Relaxed structures: CdZnTe2

In CdZnTe2, one Zn atom in 7 was replaced by B or Ag. All runs used one cell of 28 atoms, in which the atoms and the lattice relaxed.

B substituting for Zn in CdZnTe2 (R3m), 1 in 7, relaxed in PBE (VASP):
{"group": "R3", "cell": {"a": 11.892, "c": 22.159}, "sites": [["B", "3a", 0, 0, 0.6426], ["Cd", "3a", 0, 0, 0.1403], ["Cd", "9b", 0.0464, 0.231, 0.8052], ["Cd", "9b", 0.1464, 0.7161, 0.144], ["Te", "3a", 0, 0, 0.0123], ["Te", "3a", 0, 0, 0.5371], ["Te", "9b", 0.0417, 0.2105, 0.6755], ["Te", "9b", 0.0423, 0.2377, 0.1884], ["Te", "9b", 0.1417, 0.7149, 0.5241], ["Te", "9b", 0.1496, 0.7198, 0.015], ["Zn", "9b", 0.0562, 0.2435, 0.3089], ["Zn", "9b", 0.1384, 0.7144, 0.6448]]}
